Cr3Tl2Se6O18 (P1)

The starting structure is that of Cu3Tl2Se6O18 (P-1), with Cu replaced by Cr.

VASP relaxed the atoms and the lattice in PBE+U, with PBE PAW potentials (O, Cr_pv, Se, Tl_d), a 520 eV cutoff, Gaussian smearing of 0.05 eV, U = 3.7 eV on Cr d and 5×3×3 k-points along the computed cell's own vectors. r2SCAN was run once at that geometry, with no U, from the same starting spins. Its potential for Cr has the 3p shell in the core. The spins are collinear and spin–orbit coupling is left out, so no moment has an orbital part. An atom's moment is the part within a sphere round it, so the atoms' moments needn't add up to the cell's. In a test, such moments on V to Ni lay typically 0.2 to 0.4 μB from measured ordered moments. In a test, a search of spin orders like the one below ended with antiparallel spins for three in four known antiferromagnets, and with parallel ones for seven in eight ferromagnets.

Computing times, on virtual CPUs of a shared Intel Xeon server
Method | k-points | Work | Runs | Total CPU time
PBE+U (VASP) | 5×3×3 | 1 cell of 29 atoms, relaxed | 14 | 16 h
r2SCAN (VASP) | 5×3×3 | 1 cell of 29 atoms, fixed geometry | 1 | 3.9 h
A total includes any relaxation, mostly from another method's geometry, and further runs for band edges, spin states, other properties or references, whose cells and meshes can differ.

The relaxed crystal lies within 0.1 Å of the higher symmetry P-1. In a test of crystals so near a higher symmetry, about one in twenty had stopped over 1 meV per atom short of its minimum. The PBE+U formation energy is against the pure elements, each relaxed by the same method but with no U on Cr. It includes the fitted corrections of Wang et al. (2021) that the Materials Project uses: −0.687 eV for each O and −1.999 eV for each Cr. In a test on known compounds, such values lay typically 0.05 eV per atom from measured enthalpies, and over 0.18 in one case of ten. It doesn't show whether the crystal is stable against other compounds.

The crystal is triclinic (P1). Its 29-atom cell in extended XYZ format, in Å:
29
Lattice="4.9633 -0.0493 -0.0892 1.7395 10.1988 -0.1445 1.2213 3.7363 9.4378" pbc="T T T"
O 6.659 10.011 8.838
O 3.928 7.905 5.603
O 2.702 5.008 8.803
O 4.914 1.074 1.6
O 1.267 3.875 0.364
O 3.997 5.984 3.596
O 6.131 5.983 2.088
O 3.145 7.451 0.537
O 5.232 8.872 0.41
O 4.156 9.134 8.055
O 3.269 3.04 5.96
O 3.771 4.753 1.146
O 1.148 4.585 5.798
O 4.65 10.84 3.249
O 6.773 9.299 3.402
O 2.995 12.818 7.608
O 1.796 7.903 7.114
O 4.78 6.438 8.664
Cr 2.133 5.733 0.472
Cr 5.794 8.153 8.729
Cr 1.742 10.198 -0.139
Se 5.627 11.537 8.823
Se 6.362 10.963 3.142
Se 1.556 2.921 6.066
Se 3.041 8.967 6.589
Se 4.885 4.92 2.612
Se 2.304 2.351 0.383
Tl 3.785 5.405 6.11
Tl 4.133 8.48 3.09

Spin moments in μB, in the same order of atoms:
PBE+U: 0.00 0.02 −0.01 −0.02 0.00 −0.01 −0.01 −0.01 −0.02 0.00 0.06 0.00 0.05 −0.06 −0.04 −0.01 0.01 0.02 2.91 −2.90 3.71 0.02 0.00 0.01 −0.01 0.01 0.00 0.10 −0.10
r2SCAN: 0.00 0.01 −0.02 −0.02 0.00 0.01 0.00 0.01 −0.01 0.00 0.00 0.00 0.00 0.02 0.03 −0.02 0.00 0.00 2.84 −2.83 3.61 0.02 0.01 0.01 −0.01 0.01 0.00 −0.01 0.05

Property | Method and value
Net spin moment of the 29-atom cell | PBE+U gives 4.00 μB, r2SCAN gives 3.99 μB
Formation energy | PBE+U gives −1.444 eV/atom
Volume | PBE+U gives 16.61 Å³ per atom

In PBE+U the state given has antiparallel spins that don't cancel, and a gap at the computed k-points. Its spins started with sizes of 4 μB on Cr. The crystal was first relaxed from a start with parallel spins, and two other patterns of signs were then tried at that geometry. The lower lay 8 meV per atom of Cr below the first state, so it was relaxed in its turn and is the one given. The first had parallel spins, with a net moment of 10.00 μB for this cell. So small a difference leaves the true order open. The relaxation kept the symmetry of the atoms and their starting spins. Any distortions of under 0.02 Å were then averaged out. The crystal started in the space group P-1 and ended in P1. That change may belong to this one state at 0 K, and need not be seen in a sample.